Crystal record: NaLaMn2O6 (P4/mmm)

The starting structure is that of SrTiO3 (Pm-3m), with Ti replaced by Mn and Sr replaced by equal parts of Na and La in one ordered arrangement.

PBEsol: plane-wave DFT (VASP), gave the structure
MACE-MPA-0: machine-learned potential, relaxed for itself

Computing times, on virtual CPUs of a shared server
Method | k-points | One run
PBEsol (VASP) | 8×8×4 | 2.3 min on 4 CPUs
MACE-MPA-0 | n/a | under 1 s on 1 CPU
One run is the wall time to compute the 10-atom cell from scratch, at fixed geometry with those k-points, plus any analysis of its bands, orbitals and charges, which differs between methods.

A machine-learned potential finds that this structure, once disturbed, distorts and gains at least 16 meV per atom. The density of states is a broadened average over interpolated bands, and can be 20% or more from the value at the Fermi level itself. The orbitals' densities at the program's own Fermi level add up to more than the PBEsol density of states. Two such values in three are over 10% too low, and some by half. PBEsol often misses the gap of magnetic compounds like this one. The formation energy's elemental references include antiferromagnetic fcc Mn. Bulk NaLaMn2O6 was computed with parallel spins. At its relaxed geometry under PBEsol, one antiparallel start ends about 170 meV per magnetic atom lower, so the moment, gap and stability given are not the ground state's.

The crystal is tetragonal, P4/mmm (No. 123), with a = 3.746 Å, c = 7.594 Å. Its sites are O 4i (0, 1/2, 0.234), 1c (1/2, 1/2, 0), 1d (1/2, 1/2, 1/2); Na 1b (0, 0, 1/2); Mn 2h (1/2, 1/2, 0.262); La 1a (0, 0, 0).

Formation energy (eV/atom): PBEsol gives −2.256
Spin moment per atom (μB): PBEsol gives 0.60
Volume per atom (Å³): PBEsol gives 10.65, MACE-MPA-0 gives 11.47
Bulk modulus (GPa): MACE-MPA-0 gives 146
Density of states at E_F (states/eV per atom): PBEsol gives 0.17

It has no band gap in PBEsol, and the states at the Fermi level are mainly Mn d and O p.

At 0 K, MACE-MPA-0 finds it unstable, with imaginary vibration in a supercell of 40 atoms (down to 110i cm⁻¹).